Computed properties of HfTa7C5 (R3m)

This crystal was modelled from Hf8C5 (R-3m; itself made from Ti8C5 by substitution) by replacing 87.5% of the Hf by Ta in an ordered pattern.

How was it computed?
The geometry is from PBEsol (420 eV cutoff) under symmetry constraints. Values from the machine-learned potential MACE-MPA-0 follow a separate relaxation.

Computing times, on virtual CPUs of a shared Intel Xeon (Granite Rapids) server
Method | k-points | One run
PBEsol | 6×6×6 | 2.4 min on 1 CPU
r2SCAN | 6×6×6 | 70 s on 1 CPU
MACE-MPA-0 | n/a | under 1 s on 1 CPU
One run is the wall time to compute the 13-atom cell from scratch, at fixed geometry with those k-points, plus any analysis of its bands, orbitals and charges, which differs between methods.

The density of states is a broadened average over interpolated bands, and can be 20% or more from the value at the Fermi level itself. The formation energy's elemental references include diamond-cubic C.

What does the calculation predict?
Property | Method and value
Formation energy (eV/atom) | PBEsol gives −0.663, MACE-MPA-0 gives −0.637
Volume per atom (Å³) | PBEsol gives 13.07, MACE-MPA-0 gives 13.24
Bulk modulus (GPa) | MACE-MPA-0 gives 257
Density of states within 0.4 eV of E_F (states/eV per atom) | PBEsol gives 0.41

It has no band gap in PBEsol, and the states at the Fermi level are mainly Ta d.

What is known of its stability?
At 0 K, MACE-MPA-0 finds no imaginary vibration at the zone centre. Its PBEsol energy of mixing from Hf8C5 and Ta8C5 in the R-3m structure is −12 meV/atom.

Where are the atoms?
data_HfTa7C5
_symmetry_space_group_name_H-M 'R3m'
_symmetry_Int_Tables_number 160
_cell_length_a 6.237
_cell_length_b 6.237
_cell_length_c 15.131
_cell_angle_alpha 90
_cell_angle_beta 90
_cell_angle_gamma 120
loop_
_atom_site_label
_atom_site_fract_x
_atom_site_fract_y
_atom_site_fract_z
C1 0.3298 0.1649 0.1676
C2 0 0 0.5
C3 0 0 0.9996
Ta1 0.1636 0.3273 0.0861
Ta2 0.5035 0.007 0.2469
Ta3 0 0 0.251
Hf1 0 0 0.7474